Relaxed structures: Zr

In pure Zr, every Zr atom was replaced by Ti, Hf or Ta. Each began in the structure of Zr, and the atoms and the lattice relaxed within its symmetry.

Ta (P6/mmm), unstable to distortion according to a learned potential, relaxed in LDA (VASP):
{"group": "P6/mmm", "cell": {"a": 4.775, "c": 2.678}, "sites": [["Ta", "1b", 0, 0, 0.5], ["Ta", "2c", "1/3", "2/3", 0]]}
